Ba2Ag2O3 (C2/m)

This crystal was derived from Ba2Cu2O3 (C2/m) by replacing Cu by Ag.

Our DFT code relaxed the cell in r2SCAN, with our DFT code's soft PAW datasets, plane waves to 500 eV, Gaussian smearing of 0.02 eV. That geometry also served for the hybrid HSE06 (VASP) and the hybrid RS-DDH (VASP). A copy was also relaxed with PBEsol (our DFT code).

Computing times, on virtual CPUs of a shared AMD EPYC server
Method | k-points | One run
r2SCAN (our DFT code) | 6×6×4 | 61 s on 1 CPU
PBEsol (our DFT code) | 6×6×4 | 44 s on 1 CPU
r2SCAN+D4 (our DFT code) | 6×6×4 | 75 s on 1 CPU
RS-DDH (VASP) | 3×3×3 | not given
HSE06 (VASP) | 3×3×3 | not given
One run is the wall time to compute the 7-atom cell from scratch, at fixed geometry with those k-points, plus any analysis of its bands, orbitals and charges, which differs between methods. One run of RS-DDH (VASP) leaves out the run for its permittivity.

RS-DDH is a range-separated dielectric-dependent hybrid on PBE, with a quarter of exact exchange within the Thomas-Fermi range and a share 1/ε∞ beyond it. By the cell's electronic permittivity in r2SCAN, 1/ε∞ is 23.6%.

The crystal is monoclinic (C2/m). Its primitive cell in POSCAR format:
Ba2Ag2O3
1.0
6.9594 -2.0111 -0.3899
6.9594 2.0111 -0.3899
-1.6384 0 5.7789
O Ag Ba
3 2 2
Direct
0 0 0
0.1734 0.1734 0.573
0.8266 0.8266 0.427
0.0841 0.0841 0.7733
0.9159 0.9159 0.2267
0.3659 0.3659 0.7115
0.6341 0.6341 0.2885

Ba has 5 O at 2.54 to 2.90 Å.

Property | Method and value
Band gap (eV) | r2SCAN gives 2.14, HSE06 gives 3.12, PBEsol gives 1.77, RS-DDH gives 3.77
Formation energy (eV/atom) | r2SCAN gives −1.657, PBEsol gives −1.537
Volume per atom (Å³) | r2SCAN gives 22.74, PBEsol gives 22.05
Mean static permittivity | r2SCAN gives 10.0, PBEsol gives 11.3
Bulk modulus (GPa) | PBEsol gives 50
Harmonic-mean electron mass (m_e) | r2SCAN gives 0.721, PBEsol gives 0.682
Mean electronic permittivity | r2SCAN gives 4.24, PBEsol gives 4.71
Shear modulus (GPa) | PBEsol gives 17
Debye temperature from elasticity (K) | PBEsol gives 206

In r2SCAN the gap is indirect; the valence edge is mainly O p and Ag d.

At 0 K, r2SCAN finds no imaginary vibration at the zone centre.